Relaxed structures: CdZn5S4Se2

In CdZn5S4Se2, every Cd atom was replaced by Mg or Hg. Each began in the structure of CdZn5S4Se2, and the atoms and the lattice relaxed within its symmetry.

CdZn5S4Se2 (P3m1), relaxed in r2SCAN (our DFT code):
{"group": "P3m1", "cell": {"a": 3.924, "c": 19.365}, "sites": [["Cd", "1a", 0, 0, 0.4984], ["S", "1b", "1/3", "2/3", 0.2875], ["S", "1b", "1/3", "2/3", 0.958], ["S", "1c", "2/3", "1/3", 0.4447], ["S", "1c", "2/3", "1/3", 0.8], ["Se", "1a", 0, 0, 0.1221], ["Se", "1a", 0, 0, 0.6344], ["Zn", "1a", 0, 0, 0.9954], ["Zn", "1b", "1/3", "2/3", 0.1674], ["Zn", "1b", "1/3", "2/3", 0.8374], ["Zn", "1c", "2/3", "1/3", 0.3246], ["Zn", "1c", "2/3", "1/3", 0.68]]}

CdZn5S4Se2 (P3m1), relaxed in PBEsol (our DFT code):
{"group": "P3m1", "cell": {"a": 3.898, "c": 19.236}, "sites": [["Cd", "1a", 0, 0, 0.4983], ["S", "1b", "1/3", "2/3", 0.2879], ["S", "1b", "1/3", "2/3", 0.958], ["S", "1c", "2/3", "1/3", 0.445], ["S", "1c", "2/3", "1/3", 0.8], ["Se", "1a", 0, 0, 0.1221], ["Se", "1a", 0, 0, 0.6341], ["Zn", "1a", 0, 0, 0.9952], ["Zn", "1b", "1/3", "2/3", 0.1677], ["Zn", "1b", "1/3", "2/3", 0.8372], ["Zn", "1c", "2/3", "1/3", 0.3248], ["Zn", "1c", "2/3", "1/3", 0.6798]]}

CdZn5S4Se2 (P3m1), relaxed in PBEsol+D3(BJ)+U (VASP):
{"group": "P3m1", "cell": {"a": 3.814, "c": 18.865}, "sites": [["Cd", "1a", 0, 0, 0.4994], ["S", "1b", "1/3", "2/3", 0.2866], ["S", "1b", "1/3", "2/3", 0.9582], ["S", "1c", "2/3", "1/3", 0.4422], ["S", "1c", "2/3", "1/3", 0.8014], ["Se", "1a", 0, 0, 0.1213], ["Se", "1a", 0, 0, 0.6362], ["Zn", "1a", 0, 0, 0.9948], ["Zn", "1b", "1/3", "2/3", 0.1671], ["Zn", "1b", "1/3", "2/3", 0.8381], ["Zn", "1c", "2/3", "1/3", 0.3228], ["Zn", "1c", "2/3", "1/3", 0.6818]]}

MgZn5S4Se2 (P3m1), relaxed in PBEsol (our DFT code):
{"group": "P3m1", "cell": {"a": 3.882, "c": 19.117}, "sites": [["Mg", "1a", 0, 0, 0.4954], ["S", "1b", "1/3", "2/3", 0.2903], ["S", "1b", "1/3", "2/3", 0.9575], ["S", "1c", "2/3", "1/3", 0.4496], ["S", "1c", "2/3", "1/3", 0.7982], ["Se", "1a", 0, 0, 0.123], ["Se", "1a", 0, 0, 0.6302], ["Zn", "1a", 0, 0, 0.9952], ["Zn", "1b", "1/3", "2/3", 0.1693], ["Zn", "1b", "1/3", "2/3", 0.8359], ["Zn", "1c", "2/3", "1/3", 0.3281], ["Zn", "1c", "2/3", "1/3", 0.6773]]}

HgZn5S4Se2 (P3m1), relaxed in PBEsol (our DFT code):
{"group": "P3m1", "cell": {"a": 3.903, "c": 19.268}, "sites": [["Hg", "1a", 0, 0, 0.5], ["S", "1b", "1/3", "2/3", 0.2871], ["S", "1b", "1/3", "2/3", 0.958], ["S", "1c", "2/3", "1/3", 0.4436], ["S", "1c", "2/3", "1/3", 0.8003], ["Se", "1a", 0, 0, 0.1217], ["Se", "1a", 0, 0, 0.6352], ["Zn", "1a", 0, 0, 0.9951], ["Zn", "1b", "1/3", "2/3", 0.1672], ["Zn", "1b", "1/3", "2/3", 0.8375], ["Zn", "1c", "2/3", "1/3", 0.3239], ["Zn", "1c", "2/3", "1/3", 0.6803]]}

HgZn5S4Se2 (P3m1), relaxed in PBEsol+D3(BJ)+U (VASP):
{"group": "P3m1", "cell": {"a": 3.818, "c": 18.902}, "sites": [["Hg", "1a", 0, 0, 0.5015], ["S", "1b", "1/3", "2/3", 0.2858], ["S", "1b", "1/3", "2/3", 0.9581], ["S", "1c", "2/3", "1/3", 0.4407], ["S", "1c", "2/3", "1/3", 0.8017], ["Se", "1a", 0, 0, 0.1209], ["Se", "1a", 0, 0, 0.6374], ["Zn", "1a", 0, 0, 0.9947], ["Zn", "1b", "1/3", "2/3", 0.1665], ["Zn", "1b", "1/3", "2/3", 0.8384], ["Zn", "1c", "2/3", "1/3", 0.3219], ["Zn", "1c", "2/3", "1/3", 0.6824]]}

MgZn5S4Se2 (P3m1), held on the lattice of CdZn5S4Se2, relaxed in r2SCAN (our DFT code):
{"group": "P3m1", "cell": {"a": 3.924, "c": 19.366}, "sites": [["Mg", "1a", 0, 0, 0.4952], ["S", "1b", "1/3", "2/3", 0.2905], ["S", "1b", "1/3", "2/3", 0.9573], ["S", "1c", "2/3", "1/3", 0.4503], ["S", "1c", "2/3", "1/3", 0.7976], ["Se", "1a", 0, 0, 0.1233], ["Se", "1a", 0, 0, 0.6297], ["Zn", "1a", 0, 0, 0.9955], ["Zn", "1b", "1/3", "2/3", 0.1694], ["Zn", "1b", "1/3", "2/3", 0.8358], ["Zn", "1c", "2/3", "1/3", 0.3288], ["Zn", "1c", "2/3", "1/3", 0.6767]]}

MgZn5S4Se2 (P3m1), held on the lattice of CdZn5S4Se2, relaxed in PBEsol (our DFT code):
{"group": "P3m1", "cell": {"a": 3.898, "c": 19.236}, "sites": [["Mg", "1a", 0, 0, 0.4954], ["S", "1b", "1/3", "2/3", 0.2901], ["S", "1b", "1/3", "2/3", 0.9574], ["S", "1c", "2/3", "1/3", 0.4495], ["S", "1c", "2/3", "1/3", 0.7982], ["Se", "1a", 0, 0, 0.123], ["Se", "1a", 0, 0, 0.6303], ["Zn", "1a", 0, 0, 0.9953], ["Zn", "1b", "1/3", "2/3", 0.1693], ["Zn", "1b", "1/3", "2/3", 0.836], ["Zn", "1c", "2/3", "1/3", 0.3282], ["Zn", "1c", "2/3", "1/3", 0.6774]]}
